Ta2Nb2VN5 (P3m1)

The starting structure is that of NbN (P-6m2), with 2/5 of the Nb replaced by Ta and 1/5 of the Nb replaced by V in one ordered arrangement.

r2SCAN: meta-GGA DFT (our DFT code), gave the structure
PBEsol: plane-wave DFT (our DFT code), relaxed for itself
PET-OMAD-S: machine-learned potential, relaxed for itself

Computing times, on virtual CPUs of a shared AMD EPYC server
Method | k-points | One run
r2SCAN (our DFT code) | 12×12×2 | 46 s on 1 CPU
PBEsol (our DFT code) | 12×12×2 | 29 s on 1 CPU
MS-PBEl (VASP) | 12×12×2 | not given
rSCAN (VASP) | 12×12×2 | not given
HSE06 (our DFT code) | 11×11×2 | 73 s on 4 CPUs
PET-OMAD-S | n/a | under 1 s on 1 CPU
PBEsol+DMFT (w2dynamics) | 16×16×4 | not given
One run is the wall time to compute the 10-atom cell from scratch, at fixed geometry with those k-points, plus any analysis of its bands, orbitals and charges, which differs between methods. DMFT's k-points and times are for primitive cells, which can have fewer atoms, and one run covers its bands and all the iterations of its loop.

The density of states is a broadened average over interpolated bands, and can be 20% or more from the value at the Fermi level itself.

The crystal is trigonal (P3m1). Its primitive cell in JSON:
{"lattice_angstrom": [[2.9123, 0.0, 0.0], [-1.4562, 2.5221, 0.0], [0.0, 0.0, 14.1598]], "species": ["N", "N", "N", "N", "N", "V", "Nb", "Nb", "Ta", "Ta"], "fractional": [[0.6667, 0.3333, 0.9968], [0.6667, 0.3333, 0.1993], [0.6667, 0.3333, 0.4049], [0.6667, 0.3333, 0.6075], [0.6667, 0.3333, 0.7913], [0.0, 0.0, 0.7001], [0.0, 0.0, 0.3021], [0.0, 0.0, 0.8934], [0.0, 0.0, 0.0979], [0.0, 0.0, 0.5066]]}

Formation energy (eV/atom): r2SCAN gives −1.303, PBEsol gives −1.305, PET-OMAD-S gives −1.334
Volume per atom (Å³): r2SCAN gives 10.40, PBEsol gives 10.23, PET-OMAD-S gives 10.24
Bulk modulus (GPa): PBEsol gives 347, PET-OMAD-S gives 310
Density of states at E_F (states/eV per atom): r2SCAN gives 0.06, PBEsol gives 0.11

It has no band gap in r2SCAN, and the states at the Fermi level are mainly Nb d, Ta d and V d. It has none in HSE06 either. Dynamical mean-field theory (PBEsol+DMFT in w2dynamics; U = 3.1 eV and J = 0.48 eV on Nb d; U = 5.8 eV and J = 0.64 eV on V d; a static U of 6 eV on N p) describes the paramagnet at 600 K. Such results depend on U and J, and some true Mott insulators stay metals. The paramagnet is a Fermi liquid. It has a mass enhancement of 1.1 and no large unscreened d moment.

At 0 K, PBEsol finds no imaginary vibration in a supercell of 500 atoms.